Relaxed structures: Zr2W2C3

In Zr2W2C3, one W atom in 8 (site 1 of 2) was replaced by V or Fe. All runs used one cell of 28 atoms, in which the atoms and the lattice relaxed.

Zr2W2C3 (R3m), relaxed in PBEsol:
{"group": "R3m", "cell": {"a": 3.143, "c": 30.518}, "sites": [["C", "3a", 0, 0, 0.0108], ["C", "3a", 0, 0, 0.49], ["C", "3a", 0, 0, 0.9158], ["W", "3a", 0, 0, 0.3787], ["W", "3a", 0, 0, 0.7873], ["Zr", "3a", 0, 0, 0.2045], ["Zr", "3a", 0, 0, 0.6279]]}

V substituting for W (site 1 of 2) in Zr2W2C3 (R3m), 1 in 8, relaxed in PBEsol:
{"group": "R3m", "cell": {"a": 6.29, "c": 30.359}, "sites": [["C", "3a", 0, 0, 0.4158], ["C", "3a", 0, 0, 0.5112], ["C", "3a", 0, 0, 0.9891], ["C", "9b", 0.0048, 0.5024, 0.5116], ["C", "9b", 0.1669, 0.3339, 0.7494], ["C", "9b", 0.1674, 0.3349, 0.3231], ["V", "3a", 0, 0, 0.8773], ["W", "3a", 0, 0, 0.2872], ["W", "9b", 0.0006, 0.5003, 0.2871], ["W", "9b", 0.0023, 0.5011, 0.8786], ["Zr", "3a", 0, 0, 0.1277], ["Zr", "3a", 0, 0, 0.7046], ["Zr", "9b", 0.1667, 0.3334, 0.0378], ["Zr", "9b", 0.1668, 0.3336, 0.4614]]}

Fe substituting for W (site 1 of 2) in Zr2W2C3 (R3m), 1 in 8, spin-polarized, relaxed in PBEsol:
{"group": "R3m", "cell": {"a": 6.292, "c": 30.26}, "sites": [["C", "3a", 0, 0, 0.4159], ["C", "3a", 0, 0, 0.5116], ["C", "3a", 0, 0, 0.9881], ["C", "9b", 0.0049, 0.5024, 0.5124], ["C", "9b", 0.1673, 0.3346, 0.7494], ["C", "9b", 0.1686, 0.3373, 0.323], ["Fe", "3a", 0, 0, 0.8765], ["W", "3a", 0, 0, 0.2866], ["W", "9b", 0.0062, 0.5031, 0.8785], ["W", "9b", 0.1668, 0.3337, 0.6202], ["Zr", "3a", 0, 0, 0.1264], ["Zr", "3a", 0, 0, 0.7047], ["Zr", "9b", 0.1667, 0.3334, 0.4621], ["Zr", "9b", 0.1673, 0.3346, 0.0378]]}
